Relaxed structures: RhAsTe

The outermost plane of As on both faces of a (001) film of RhAsTe was replaced by P, Sb or Bi. The film has 24 atoms in its cell. They relaxed, at the in-plane lattice that an earlier step gave it.

A (001) film of RhAsTe, about 12 Å thick, relaxed in PBEsol:
24
Lattice="6.1501 0 0 0 6.1501 0 0 0 23.7437" pbc="T T F"
Te 2.396 2.338 6.475
As 5.538 3.74 6.657
Rh 1.472 4.653 7.35
Rh 4.691 1.645 7.478
Te 3.885 5.364 7.935
As 0.81 0.797 7.983
As 3.782 2.297 9.581
Te 0.715 3.846 9.592
Rh 1.562 1.46 10.264
Rh 4.489 4.552 10.397
Te 5.317 0.779 11.083
As 2.243 5.366 11.088
Te 2.242 2.296 12.661
As 5.318 3.859 12.656
Rh 1.414 4.673 13.347
Rh 4.637 1.616 13.48
As 0.707 0.778 14.163
Te 3.79 5.379 14.151
As 3.885 2.278 15.76
Te 0.81 3.861 15.809
Rh 1.616 1.43 16.266
Rh 4.547 4.572 16.394
As 2.463 5.486 17.087
Te 5.471 0.737 17.269

A (001) film of RhAsTe, about 12 Å thick, with P for the outermost As, relaxed in PBEsol:
24
Lattice="6.1501 0 0 0 6.1501 0 0 0 23.795" pbc="T T F"
Te 2.394 2.315 6.495
P 5.556 3.688 6.876
Rh 1.429 4.597 7.373
Rh 4.71 1.676 7.5
Te 3.891 5.343 7.916
As 0.814 0.772 8.007
As 3.782 2.302 9.61
Te 0.715 3.834 9.645
Rh 1.564 1.451 10.292
Rh 4.484 4.556 10.42
Te 5.316 0.782 11.105
As 2.247 5.366 11.115
Te 2.241 2.293 12.69
As 5.322 3.859 12.68
Rh 1.409 4.67 13.375
Rh 4.639 1.624 13.503
Te 3.79 5.391 14.15
As 0.707 0.773 14.185
As 3.889 2.303 15.788
Te 0.816 3.883 15.879
Rh 1.635 1.399 16.295
Rh 4.504 4.628 16.422
P 2.481 5.537 16.919
Te 5.469 0.76 17.3

A (001) film of RhAsTe, about 12 Å thick, with Sb for the outermost As, relaxed in PBEsol:
24
Lattice="6.1501 0 0 0 6.1501 0 0 0 23.795" pbc="T T F"
Sb 5.514 3.837 6.354
Te 2.407 2.384 6.495
Rh 1.51 4.736 7.369
Rh 4.684 1.651 7.499
As 0.806 0.847 8.001
Te 3.884 5.412 8.014
As 3.778 2.294 9.606
Te 0.711 3.866 9.582
Rh 1.558 1.473 10.285
Rh 4.492 4.549 10.427
Te 5.32 0.779 11.114
As 2.236 5.369 11.112
Te 2.245 2.296 12.681
As 5.311 3.856 12.683
Rh 1.417 4.677 13.368
Rh 4.633 1.602 13.51
As 0.703 0.781 14.189
Te 3.786 5.36 14.213
As 3.881 2.228 15.794
Te 0.809 3.813 15.781
Rh 1.609 1.424 16.296
Rh 4.585 4.489 16.426
Te 5.482 0.691 17.3
Sb 2.439 5.388 17.441

A (001) film of RhAsTe, about 12 Å thick, with Bi for the outermost As, relaxed in PBEsol:
24
Lattice="6.1501 0 0 0 6.1501 0 0 0 23.795" pbc="T T F"
Bi 5.513 3.887 6.168
Te 2.408 2.415 6.496
Rh 1.525 4.776 7.376
Rh 4.687 1.666 7.502
As 0.806 0.869 8.002
Te 3.898 5.432 8.014
As 3.771 2.292 9.61
Te 0.705 3.873 9.571
Rh 1.551 1.481 10.287
Rh 4.49 4.548 10.423
Te 5.317 0.778 11.114
As 2.229 5.372 11.113
Te 2.242 2.297 12.681
As 5.304 3.853 12.682
Rh 1.414 4.677 13.372
Rh 4.626 1.594 13.508
As 0.696 0.783 14.185
Te 3.78 5.352 14.224
As 3.881 2.206 15.793
Te 0.823 3.793 15.781
Rh 1.612 1.409 16.293
Rh 4.601 4.449 16.419
Te 5.483 0.66 17.299
Bi 2.438 5.338 17.627
